Relaxed structures: Cd3Zn2Te5

Films of Cd3Zn2Te5 with (010) faces were cut to different thicknesses. Each has the bulk's composition, and bare surfaces. Indices refer to the conventional cell of the ordered crystal (Cm). On the cubic axes of the simpler crystal in which Zn and Cd aren't told apart, (010) is of the type {110}. The in-plane lattice was held at the bulk's, and all atoms relaxed.

Cd3Zn2Te5 (Cm), relaxed in HSE06:
{"group": "Cm", "cell": {"a": 15.007, "b": 4.511, "c": 11.078, "beta": 119.41}, "sites": [["Cd", "2a", 0.0011, 0, 0.9946], ["Cd", "2a", 0.1008, 0.5, 0.4003], ["Cd", "2a", 0.1998, 0, 0.8067], ["Te", "2a", 0.0916, 0.5, 0.6497], ["Te", "2a", 0.211, 0, 0.0698], ["Te", "2a", 0.3061, 0.5, 0.4518], ["Te", "2a", 0.3974, 0, 0.8327], ["Te", "2a", 0.4919, 0.5, 0.2441], ["Zn", "2a", 0.3029, 0.5, 0.2083], ["Zn", "2a", 0.3974, 0, 0.5921]]}

The (010) surface of Cd3Zn2Te5 (Cm), 4.5 Å film, relaxed in HSE06:
20
Lattice="13.5887 0.0005 0 -3.023 10.6571 0 0 0 15.2278" pbc="T T F"
Te 3.106 3.704 6.226
Te 10.843 5.855 6.207
Te 4.885 7.996 6.229
Te -1.267 9.905 6.239
Te 9.211 1.459 6.403
Cd 5.067 5.401 7.246
Zn -0.97 7.491 7.2
Cd 3.533 1.15 7.256
Cd 11.112 3.303 7.299
Zn 6.553 9.688 7.317
Zn 1.27 4.359 7.911
Cd 2.806 8.632 7.929
Cd 13.372 0.072 7.981
Zn 7.336 2.163 8.028
Cd 8.816 6.479 7.972
Te 0.905 6.787 8.825
Te 5.56 0.526 9.02
Te -0.398 2.667 8.999
Te 7.039 4.577 8.989
Te 8.389 9.033 9.002

The (010) surface of Cd3Zn2Te5 (Cm), 4.5 Å film, relaxed in PBEsol:
20
Lattice="13.4272 0 0 -2.9875 10.5292 0 0 0 15.2278" pbc="T T F"
Te 3.064 3.659 6.231
Te 10.723 5.787 6.196
Te 4.826 7.904 6.221
Te -1.247 9.779 6.238
Te 9.098 1.438 6.392
Zn -0.957 7.399 7.216
Cd 3.49 1.134 7.279
Cd 10.977 3.264 7.307
Cd 5.005 5.341 7.261
Zn 6.472 9.572 7.32
Zn 1.252 4.308 7.908
Cd 8.71 6.399 7.949
Cd 2.769 8.529 7.921
Cd 13.212 0.076 7.966
Zn 7.25 2.134 8.012
Te 0.891 6.702 8.836
Te 5.503 0.523 9.031
Te -0.394 2.64 9.006
Te 6.961 4.515 8.99
Te 8.284 8.924 8.997

The (010) surface of Cd3Zn2Te5 (Cm), 4.5 Å film, relaxed in r2SCAN:
20
Lattice="13.5625 0.0005 0 -3.0172 10.6316 0 0 0 15.2278" pbc="T T F"
Te 3.09 3.698 6.233
Te 10.834 5.842 6.199
Te 4.89 7.979 6.22
Te -1.254 9.87 6.237
Te 9.19 1.453 6.413
Zn -0.97 7.47 7.202
Cd 3.52 1.149 7.277
Cd 11.087 3.299 7.319
Cd 5.053 5.391 7.262
Zn 6.534 9.667 7.319
Zn 1.261 4.351 7.909
Cd 2.797 8.615 7.909
Cd 13.342 0.075 7.966
Zn 7.319 2.154 8.026
Cd 8.793 6.465 7.951
Te 0.9 6.768 8.815
Te 5.561 0.525 9.029
Te -0.383 2.663 9.007
Te 7.036 4.555 8.99
Te 8.363 9.014 8.995

The (010) surface of Cd3Zn2Te5 (Cm), 6.7 Å film, relaxed in HSE06:
30
Lattice="13.5887 0.0005 0 -3.023 10.6571 0 0 0 17.4556" pbc="T T F"
Te 10.69 5.941 6.257
Te 4.629 8.075 6.254
Te -1.468 9.937 6.26
Te 9.006 1.529 6.396
Te 2.884 3.808 6.365
Cd 3.494 1.155 6.899
Cd 11.102 3.279 6.915
Cd 5.073 5.422 6.917
Zn -0.953 7.498 6.988
Zn 6.5 9.708 6.996
Te 5.524 0.554 8.728
Zn 7.808 2.002 8.728
Te -0.458 2.619 8.728
Zn 1.723 4.216 8.728
Te 7.048 4.606 8.728
Cd 9.334 6.334 8.728
Te 0.888 6.818 8.728
Cd 3.267 8.464 8.728
Te 8.347 9.04 8.728
Cd -2.765 10.5 8.728
Cd 11.102 3.279 10.541
Cd 5.073 5.422 10.538
Zn -0.953 7.498 10.468
Zn 6.5 9.708 10.46
Cd 3.494 1.155 10.557
Te 9.006 1.529 11.06
Te 2.884 3.808 11.091
Te 10.69 5.941 11.198
Te 4.629 8.075 11.202
Te -1.468 9.937 11.195

The (010) surface of Cd3Zn2Te5 (Cm), 6.7 Å film, relaxed in PBEsol:
30
Lattice="13.4272 0 0 -2.9875 10.5292 0 0 0 17.4556" pbc="T T F"
Te 10.565 5.878 6.267
Te 4.573 7.983 6.264
Te -1.459 9.81 6.268
Te 8.884 1.506 6.411
Te 2.831 3.775 6.381
Cd 3.429 1.149 6.956
Cd 10.952 3.244 6.974
Cd 5.003 5.361 6.979
Zn -0.946 7.411 7.038
Zn 6.414 9.593 7.048
Te 5.474 0.542 8.728
Zn 7.729 1.964 8.728
Te -0.43 2.582 8.728
Zn 1.713 4.168 8.728
Te 6.992 4.535 8.728
Cd 9.252 6.252 8.728
Te 0.897 6.732 8.728
Cd 3.255 8.353 8.728
Te 8.265 8.925 8.728
Cd -2.706 10.363 8.728
Zn -0.946 7.411 10.417
Zn 6.414 9.593 10.408
Cd 3.429 1.149 10.5
Cd 10.952 3.244 10.481
Cd 5.003 5.361 10.477
Te 8.884 1.506 11.045
Te 2.831 3.775 11.075
Te 10.565 5.878 11.188
Te 4.573 7.983 11.192
Te -1.459 9.81 11.188

The (010) surface of Cd3Zn2Te5 (Cm), 6.7 Å film, relaxed in r2SCAN:
30
Lattice="13.5625 0.0005 0 -3.0172 10.6316 0 0 0 17.4556" pbc="T T F"
Te 10.681 5.931 6.254
Te 4.628 8.06 6.251
Te -1.462 9.901 6.256
Te 8.984 1.518 6.404
Te 2.866 3.811 6.373
Cd 3.469 1.16 6.928
Cd 11.071 3.272 6.946
Cd 5.059 5.413 6.949
Zn -0.959 7.482 7.012
Zn 6.474 9.688 7.024
Te 5.523 0.554 8.728
Zn 7.8 1.988 8.728
Te -0.438 2.608 8.728
Zn 1.719 4.213 8.728
Te 7.055 4.581 8.728
Cd 9.336 6.319 8.728
Te 0.885 6.802 8.728
Cd 3.273 8.438 8.728
Te 8.326 9.019 8.728
Cd -2.746 10.46 8.728
Zn -0.959 7.482 10.443
Zn 6.474 9.688 10.432
Cd 3.469 1.16 10.528
Cd 11.071 3.272 10.51
Cd 5.059 5.413 10.506
Te 8.984 1.518 11.052
Te 2.866 3.811 11.083
Te 10.681 5.931 11.202
Te 4.628 8.06 11.205
Te -1.462 9.901 11.2

The (010) surface of Cd3Zn2Te5 (Cm), 8.9 Å film, relaxed in HSE06:
40
Lattice="13.5887 0.0005 0 -3.023 10.6571 0 0 0 19.6835" pbc="T T F"
Te 10.702 5.941 6.17
Te 4.669 8.067 6.175
Te -1.428 9.933 6.193
Te 2.857 3.807 6.317
Te 9.008 1.524 6.367
Cd 3.445 1.183 7.013
Cd 11.034 3.317 7.019
Cd 4.994 5.438 7.015
Zn -1.009 7.511 7.058
Zn 6.456 9.722 7.092
Cd 9.199 6.385 8.5
Cd 3.155 8.481 8.506
Cd -2.867 10.55 8.519
Zn 7.715 2.039 8.598
Zn 1.594 4.259 8.581
Te 5.482 0.566 8.804
Te -0.536 2.645 8.808
Te 6.979 4.618 8.781
Te 0.816 6.84 8.802
Te 8.291 9.077 8.828
Te 9.122 1.512 10.881
Te 3.008 3.749 10.856
Te 10.765 5.895 10.879
Te 4.747 7.974 10.876
Te -1.327 9.946 10.902
Zn -0.591 7.367 11.085
Zn 6.877 9.588 11.103
Cd 3.916 1.057 11.184
Cd 11.461 3.152 11.177
Cd 5.438 5.222 11.164
Zn 7.297 2.183 12.625
Zn 1.173 4.393 12.592
Cd 13.3 0.11 12.668
Cd 8.727 6.512 12.67
Cd 2.728 8.645 12.664
Te 0.702 6.852 13.317
Te 8.14 9.136 13.366
Te 5.42 0.613 13.513
Te -0.613 2.738 13.508
Te 6.877 4.605 13.49

The (010) surface of Cd3Zn2Te5 (Cm), 8.9 Å film, relaxed in PBEsol:
40
Lattice="13.4272 0 0 -2.9875 10.5292 0 0 0 19.6835" pbc="T T F"
Te 10.575 5.876 6.193
Te 4.613 7.976 6.196
Te -1.413 9.806 6.212
Te 2.805 3.77 6.35
Te 8.891 1.505 6.391
Cd 3.382 1.175 7.083
Cd 10.886 3.285 7.09
Cd 4.918 5.382 7.087
Zn -1.007 7.423 7.115
Zn 6.366 9.609 7.145
Cd 9.101 6.307 8.515
Cd 3.127 8.37 8.52
Cd -2.818 10.414 8.532
Zn 7.636 2.007 8.613
Zn 1.582 4.21 8.603
Te 5.43 0.557 8.824
Te -0.515 2.609 8.831
Te 6.91 4.551 8.802
Te 0.81 6.754 8.825
Te 8.197 8.969 8.846
Te 2.977 3.704 10.838
Te 9.018 1.489 10.859
Te 10.65 5.822 10.86
Te 4.705 7.873 10.852
Te -1.298 9.816 10.881
Zn -0.571 7.271 11.071
Zn 6.802 9.475 11.08
Cd 3.882 1.043 11.168
Cd 11.335 3.105 11.163
Cd 5.39 5.15 11.152
Zn 1.146 4.344 12.538
Cd 13.126 0.117 12.597
Zn 7.2 2.158 12.569
Cd 8.602 6.44 12.601
Cd 2.679 8.55 12.594
Te 0.684 6.769 13.292
Te 8.024 9.035 13.334
Te 5.355 0.612 13.491
Te -0.607 2.711 13.487
Te 6.794 4.542 13.471

The (010) surface of Cd3Zn2Te5 (Cm), 8.9 Å film, relaxed in r2SCAN:
40
Lattice="13.5625 0.0005 0 -3.0172 10.6316 0 0 0 19.6835" pbc="T T F"
Te 10.692 5.931 6.167
Te 4.673 8.054 6.172
Te -1.417 9.897 6.191
Te 2.833 3.808 6.334
Te 8.985 1.516 6.383
Cd 3.419 1.188 7.05
Cd 10.999 3.315 7.058
Cd 4.97 5.432 7.052
Zn -1.016 7.493 7.078
Zn 6.431 9.703 7.116
Cd 9.19 6.374 8.498
Cd 3.156 8.455 8.503
Cd -2.848 10.514 8.521
Zn 7.709 2.026 8.611
Zn 1.588 4.252 8.594
Te 5.482 0.567 8.811
Te -0.522 2.634 8.817
Te 6.979 4.595 8.783
Te 0.811 6.821 8.801
Te 8.27 9.061 8.829
Te 9.101 1.505 10.882
Te 2.997 3.745 10.854
Te 10.755 5.883 10.873
Te 4.75 7.95 10.866
Te -1.311 9.91 10.901
Zn -0.581 7.342 11.073
Zn 6.861 9.568 11.089
Cd 3.917 1.057 11.185
Cd 11.445 3.14 11.18
Cd 5.441 5.198 11.162
Cd 13.26 0.117 12.631
Zn 7.274 2.177 12.606
Zn 1.158 4.387 12.568
Cd 8.692 6.504 12.633
Cd 2.71 8.631 12.625
Te 0.695 6.831 13.301
Te 8.106 9.124 13.35
Te 5.419 0.615 13.516
Te -0.6 2.738 13.512
Te 6.873 4.581 13.492
